Relaxed structures: In6NP5

In In6NP5, every In atom was replaced by B or Al. Each began in the structure of In6NP5, and the atoms and the lattice relaxed within its symmetry.

In6NP5 (P3m1), relaxed in PBEsol (our DFT code):
{"group": "P3m1", "cell": {"a": 4.058, "c": 19.914}, "sites": [["In", "1a", 0, 0, 0.3498], ["In", "1a", 0, 0, 0.8305], ["In", "1b", "1/3", "2/3", 0.0036], ["In", "1b", "1/3", "2/3", 0.4843], ["In", "1c", "2/3", "1/3", 0.1766], ["In", "1c", "2/3", "1/3", 0.6574], ["N", "1a", 0, 0, 0.4585], ["P", "1a", 0, 0, 0.9578], ["P", "1b", "1/3", "2/3", 0.1307], ["P", "1b", "1/3", "2/3", 0.6123], ["P", "1c", "2/3", "1/3", 0.3036], ["P", "1c", "2/3", "1/3", 0.7848]]}

In6NP5 (P3m1), relaxed in HSE06 (our DFT code):
{"group": "P3m1", "cell": {"a": 4.077, "c": 19.895}, "sites": [["In", "1a", 0, 0, 0.349], ["In", "1a", 0, 0, 0.8303], ["In", "1b", "1/3", "2/3", 0.0032], ["In", "1b", "1/3", "2/3", 0.485], ["In", "1c", "2/3", "1/3", 0.1761], ["In", "1c", "2/3", "1/3", 0.6574], ["N", "1a", 0, 0, 0.4584], ["P", "1a", 0, 0, 0.9579], ["P", "1b", "1/3", "2/3", 0.131], ["P", "1b", "1/3", "2/3", 0.6126], ["P", "1c", "2/3", "1/3", 0.3041], ["P", "1c", "2/3", "1/3", 0.7849]]}

B6NP5 (P3m1), unstable to distortion according to a learned potential, relaxed in PBEsol (our DFT code):
{"group": "P3m1", "cell": {"a": 3.114, "c": 15.214}, "sites": [["B", "1a", 0, 0, 0.3505], ["B", "1a", 0, 0, 0.8303], ["B", "1b", "1/3", "2/3", 0.0028], ["B", "1b", "1/3", "2/3", 0.4863], ["B", "1c", "2/3", "1/3", 0.1752], ["B", "1c", "2/3", "1/3", 0.6577], ["N", "1a", 0, 0, 0.454], ["P", "1a", 0, 0, 0.9586], ["P", "1b", "1/3", "2/3", 0.1311], ["P", "1b", "1/3", "2/3", 0.6139], ["P", "1c", "2/3", "1/3", 0.3033], ["P", "1c", "2/3", "1/3", 0.7861]]}

B6NP5 (P3m1), unstable to distortion according to a learned potential, relaxed in HSE06 (VASP):
{"group": "P3m1", "cell": {"a": 3.111, "c": 15.202}, "sites": [["B", "1a", 0, 0, 0.3504], ["B", "1a", 0, 0, 0.8302], ["B", "1b", "1/3", "2/3", 0.0028], ["B", "1b", "1/3", "2/3", 0.4863], ["B", "1c", "2/3", "1/3", 0.1752], ["B", "1c", "2/3", "1/3", 0.6577], ["N", "1a", 0, 0, 0.454], ["P", "1a", 0, 0, 0.9587], ["P", "1b", "1/3", "2/3", 0.1312], ["P", "1b", "1/3", "2/3", 0.614], ["P", "1c", "2/3", "1/3", 0.3034], ["P", "1c", "2/3", "1/3", 0.7862]]}

Al6NP5 (P3m1), unstable to distortion according to a learned potential, relaxed in PBEsol (our DFT code):
{"group": "P3m1", "cell": {"a": 3.747, "c": 18.447}, "sites": [["Al", "1a", 0, 0, 0.3542], ["Al", "1a", 0, 0, 0.8298], ["Al", "1b", "1/3", "2/3", 0.0042], ["Al", "1b", "1/3", "2/3", 0.4821], ["Al", "1c", "2/3", "1/3", 0.1785], ["Al", "1c", "2/3", "1/3", 0.6555], ["N", "1a", 0, 0, 0.4566], ["P", "1a", 0, 0, 0.9578], ["P", "1b", "1/3", "2/3", 0.1321], ["P", "1b", "1/3", "2/3", 0.6094], ["P", "1c", "2/3", "1/3", 0.3064], ["P", "1c", "2/3", "1/3", 0.7834]]}

Al6NP5 (P3m1), unstable to distortion according to a learned potential, relaxed in HSE06 (VASP):
{"group": "P3m1", "cell": {"a": 3.746, "c": 18.43}, "sites": [["Al", "1a", 0, 0, 0.354], ["Al", "1a", 0, 0, 0.8298], ["Al", "1b", "1/3", "2/3", 0.0041], ["Al", "1b", "1/3", "2/3", 0.4824], ["Al", "1c", "2/3", "1/3", 0.1783], ["Al", "1c", "2/3", "1/3", 0.6556], ["N", "1a", 0, 0, 0.4561], ["P", "1a", 0, 0, 0.9579], ["P", "1b", "1/3", "2/3", 0.1321], ["P", "1b", "1/3", "2/3", 0.6096], ["P", "1c", "2/3", "1/3", 0.3063], ["P", "1c", "2/3", "1/3", 0.7836]]}
